Hg2Zn2STe3 (Cm)

The starting structure is that of ZnTe (P6_3mc), with 1/2 of the Zn replaced by Hg and 1/4 of the Te replaced by S in one ordered arrangement.

The geometry is from HSE06 (our DFT code, 420 eV cutoff) under symmetry constraints. Values from r2SCAN (our DFT code), the machine-learned potential SevenNet-l3i5 and r2SCAN+D4 (our DFT code) follow a separate relaxation.

Computing times, on virtual CPUs of a shared AMD EPYC server
Method | k-points | One run
HSE06 (our DFT code) | 6×4×6 | 78 s on 6 CPUs
HSE06 (VASP) | 4×2×4 | not given
r2SCAN (our DFT code) | 6×4×6 | 2.4 min on 1 CPU
r2SCAN+D4 (our DFT code) | 6×4×6 | 89 s on 1 CPU
r2SCAN-L (VASP) | 6×4×6 | not given
HSE12 (our DFT code) | 4×2×4 | 79 s on 2 CPUs
SevenNet-l3i5 | n/a | under 1 s on 1 CPU
One run is the wall time to compute the 8-atom cell from scratch, at fixed geometry with those k-points, plus any analysis of its bands, orbitals and charges, which differs between methods. Semilocal runs correct the energies, forces and stresses of HSE06 (VASP) and HSE12 (our DFT code) for a coarse k-mesh, and a single run's time leaves them out.

Spin-orbit coupling is left out of the properties listed below, though the crystal holds Hg and Te. The formation energy's elemental references include the S8 molecule.

Property | HSE06 | r2SCAN | SevenNet-l3i5 | r2SCAN+D4
Band gap (eV) | 0.63 | 0.21 | n/a | 0.24
Formation energy (eV/atom) | −0.438 | −0.386 | −0.308 | −0.384
Volume per atom (Å³) | 29.68 | 29.49 | 30.59 | 29.10
Bulk modulus (GPa) | n/a | n/a | 39 | n/a
Shear modulus (GPa) | n/a | n/a | 13 | n/a
Debye temperature from elasticity (K) | n/a | n/a | 154 | n/a

In HSE06 the gap is direct; the valence edge is mainly Te p; the conduction edge is mainly Hg s and Te s. The hybrid HSE12 in our DFT code disagrees on the band gap, giving 0.91 eV.

At 0 K, PBEsol in our DFT code finds no imaginary vibration at the zone centre.

The crystal is monoclinic (Cm). Its primitive cell in fractional coordinates:
a, b, c = 4.382, 7.554, 8.395 Å; α, β, γ = 116.71°, 105.13°, 90°
S 0.6798 0.3439 0.3596
Zn 0.9953 0.6641 0.9905
Zn 0.5148 0.1772 0.0295
Te 0.1786 0.8502 0.3571
Te 0.9495 0.2788 0.899
Te 0.4375 0.7717 0.8751
Hg 0.7544 0.1033 0.5088
Hg 0.2402 0.5607 0.4804